Computed properties of In5Al2N3P4 (R3m)

In5Al2N3P4 was derived from In5Al2N3As4 (R3m; itself made from InAs by substitution) by replacing As by P.

The geometry is from r2SCAN (VASP, 520 eV cutoff) under symmetry constraints. Values from PBEsol (VASP) and the machine-learned potential PET-OMAD-S follow a separate relaxation.

Computing times, on virtual CPUs of a shared Intel Xeon server
Method | k-points | One run
r2SCAN (VASP) | 9×9×9 | 4.1 min on 16 CPUs
PBEsol (VASP) | 9×9×9 | 4.6 min on 16 CPUs
PET-OMAD-S | n/a | under 1 s on 1 CPU
One run is the wall time to compute the 14-atom cell from scratch, at fixed geometry with those k-points, plus any analysis of its bands, orbitals and charges, which differs between methods.

The formation energy's elemental references include orthorhombic P.

Method | Formation energy (eV/atom) | Volume per atom (Å³) | Bulk modulus (GPa)
r2SCAN | −0.246 | 19.64 | n/a
PBEsol | −0.118 | 19.47 | n/a
PET-OMAD-S | −0.117 | 19.48 | 89

It has no band gap in r2SCAN.

At 0 K, PET-OMAD-S finds no imaginary vibration in a supercell of 56 atoms.

data_In5Al2N3P4
_symmetry_space_group_name_H-M 'R3m'
_symmetry_Int_Tables_number 160
_cell_length_a 3.806
_cell_length_b 3.806
_cell_length_c 65.75
_cell_angle_alpha 90
_cell_angle_beta 90
_cell_angle_gamma 120
loop_
_atom_site_label
_atom_site_fract_x
_atom_site_fract_y
_atom_site_fract_z
N1 0 0 0.0057
N2 0 0 0.7145
N3 0 0 0.4233
Al1 0 0 0.8171
Al2 0 0 0.2538
P1 0 0 0.1383
P2 0 0 0.8529
P3 0 0 0.5748
P4 0 0 0.2894
In1 0 0 0.6816
In2 0 0 0.3903
In3 0 0 0.0992
In4 0 0 0.5362
In5 0 0 0.9728

Al has 4 P at 2.34 to 2.35 Å.